Co2PtCu4 (R3m)

The starting structure is that of Cu (Fm-3m), with 2/7 of the Cu replaced by Co and 1/7 of the Cu replaced by Pt in one ordered arrangement.

How was it computed?
The geometry is from PBEsol (420 eV cutoff) under symmetry constraints. Single-point runs followed with r2SCAN. Values from the machine-learned potential MACE-MPA-0 follow a separate relaxation.

Computing times, on virtual CPUs of a shared Intel Xeon (Granite Rapids) server
Method | k-points | One run
PBEsol | 16×16×16 | 2.6 min on 16 CPUs
r2SCAN | 16×16×16 | 3.3 min on 12 CPUs
MACE-MPA-0 | n/a | under 1 s on 1 CPU
One run is the wall time to compute the 7-atom cell from scratch, at fixed geometry with those k-points, plus any analysis of its bands, orbitals and charges, which differs between methods.

The density of states is a broadened average over interpolated bands, and can be 20% or more from the value at the Fermi level itself. Bulk Co2PtCu4 was computed with parallel spins. At its relaxed geometry under PBEsol, one antiparallel start ends about 175 meV per magnetic atom higher, and no other order was tried.

What does the calculation predict?
Property | PBEsol | MACE-MPA-0 | r2SCAN
Formation energy (eV/atom) | 0.090 | 0.074 | n/a
Spin moment per atom (μB) | 0.50 | n/a | 0.57
Volume per atom (Å³) | 11.86 | 12.47 | n/a
Bulk modulus (GPa) | n/a | 154 | n/a
Density of states at E_F (states/eV per atom) | 0.77 | n/a | 0.62

It has no band gap in PBEsol, and the states at the Fermi level are mainly Co d.

What is known of its stability?
At 0 K, MACE-MPA-0 finds no imaginary vibration at the zone centre. In PBEsol it is unstable against its elements.

Where are the atoms?
Trigonal, R3m (No. 160, hexagonal axes), with a = 2.578 Å, c = 43.263 Å
Co 3a (0, 0, 0.7159), 3a (0, 0, 0.5688)
Cu 3a (0, 0, 0.0031), 3a (0, 0, 0.4289), 3a (0, 0, 0.1424), 3a (0, 0, 0.8559)
Pt 3a (0, 0, 0.2850)